Y4Sb2PBi (P4/mmm)

Y4Sb2PBi was derived from Y4Sb3Bi (Pm-3m) by replacing 33.3% of the Sb by P in an ordered pattern.

Structure relaxed by r2SCAN in the program VASP. Relaxed separately: PBEsol (GPAW) and the machine-learned potential PET-OMat-S.

Computing times, on virtual CPUs of a shared AMD EPYC server
Method | k-points | One run
r2SCAN (VASP) | 7×7×7 | not given
r2SCAN (GPAW) | 7×7×7 | 12 min on 8 CPUs
PBEsol (GPAW) | 7×7×7 | 4.8 min on 6 CPUs
LAK (VASP) | 7×7×7 | not given
TASK (GPAW) | 7×7×7 | 14 min on 8 CPUs
HSE06 (VASP) | 6×6×6 | not given
N12-SX (VASP) | 4×4×4 | not given
PET-OMat-S | n/a | under 1 s on 1 CPU
One run is the wall time to compute the 8-atom cell from scratch, at fixed geometry with those k-points, plus any analysis of its bands, orbitals and charges, which differs between methods. HSE06 (VASP) takes its exact exchange from every second k-point along each axis.

The formation energy's elemental references include orthorhombic P.

Property | r2SCAN | PBEsol | PET-OMat-S
Formation energy (eV/atom) | −1.372 | −1.186 | −1.126
Volume per atom (Å³) | 28.67 | 27.40 | 28.68
Bulk modulus (GPa) | n/a | n/a | 60

It has no band gap in r2SCAN. It has none in HSE06 either.

At 0 K, PET-OMat-S finds no imaginary vibration in a supercell of 64 atoms. Its r2SCAN energy of mixing from Y4Sb3Bi and Y4P3Bi in the Pm-3m structure is +48 meV/atom.

The crystal is tetragonal (P4/mmm). Its primitive cell in extended XYZ format, in Å:
8
Lattice="6.1215 0 0 0 6.1211 0 0 0 6.1211" pbc="T T T"
Y 0 0 0
Y 0 3.061 3.061
Y 3.061 0 3.061
Y 3.061 3.061 0
P 3.061 0 0
Sb 0 3.061 0
Sb 0 0 3.061
Bi 3.061 3.061 3.061